Relaxed structures: WC

Biaxial strain was applied to WC in the (0001) plane. Positive strain is tensile. The atoms and the rest of the lattice relaxed, so that the only stress is the imposed one.

WC (P-6m2), -1% biaxial strain in the (0001) plane, relaxed in PBE (VASP):
{"group": "P-6m2", "cell": {"a": 2.895, "c": 2.86}, "sites": [["C", "1f", "2/3", "1/3", 0.5], ["W", "1a", 0, 0, 0]]}

WC (P-6m2), -0.5% biaxial strain in the (0001) plane, relaxed in PBE (VASP):
{"group": "P-6m2", "cell": {"a": 2.91, "c": 2.855}, "sites": [["C", "1f", "2/3", "1/3", 0.5], ["W", "1a", 0, 0, 0]]}

WC (P-6m2), +0.5% biaxial strain in the (0001) plane, relaxed in PBE (VASP):
{"group": "P-6m2", "cell": {"a": 2.939, "c": 2.845}, "sites": [["C", "1f", "2/3", "1/3", 0.5], ["W", "1a", 0, 0, 0]]}

WC (P-6m2), +1% biaxial strain in the (0001) plane, relaxed in PBE (VASP):
{"group": "P-6m2", "cell": {"a": 2.954, "c": 2.84}, "sites": [["C", "1f", "2/3", "1/3", 0.5], ["W", "1a", 0, 0, 0]]}

WC (P-6m2), +1% biaxial strain in the (0001) plane, other dimensions held, relaxed in PBE (VASP):
{"group": "P-6m2", "cell": {"a": 2.954, "c": 2.85}, "sites": [["C", "1f", "2/3", "1/3", 0.5], ["W", "1a", 0, 0, 0]]}
